Computed properties of Ti3MoCo2 (Fmm2)

The starting structure is that of Ta3MoCo2 (Fmm2), with Ta replaced by Ti.

Method
VASP relaxed the cell in PBE, with PBE PAW potentials (Ti_sv, Co, Mo_sv), a 450 eV cutoff, Gaussian smearing of 0.1 eV. A copy was also relaxed with the machine-learned potential SevenNet-0.

Computing times, on virtual CPUs of a shared server
Method | k-points | One run
PBE (VASP) | 10×10×10 | 3.6 min on 4 CPUs
SevenNet-0 | n/a | under 1 s on 1 CPU
One run is the wall time to compute the 6-atom cell from scratch, at fixed geometry with those k-points, plus any analysis of its bands, orbitals and charges, which differs between methods.

The density of states is a broadened average over interpolated bands, and can be 20% or more from the value at the Fermi level itself. The properties listed below are for a state with no moment on Co. The k-mesh alone can make changes of about 3% in the density of states, so its trend here is hardly resolved.

Structure
{"space_group": "Fmm2 (No. 42)", "abc_angstrom": [4.952, 8.595, 8.106], "angles": [90, 90, 90], "sites": [["Ti", "4a", 0, 0, 0.8407], ["Ti", "8c", 0, 0.1609, 0.4984], ["Co", "8b", 0.25, 0.25, 0.2499], ["Mo", "4a", 0, 0, 0.1626]]}

Stability
At 0 K, SevenNet-0 finds no imaginary vibration in a supercell of 48 atoms.

Properties
Property | PBE | SevenNet-0
Formation energy (eV/atom) | −0.230 | −0.385
Volume per atom (Å³) | 14.37 | 14.47
Bulk modulus (GPa) | n/a | 163
Density of states at E_F (states/eV per atom) | 1.30 | n/a

It has no band gap in PBE, and the states at the Fermi level are mainly Ti d and Co d.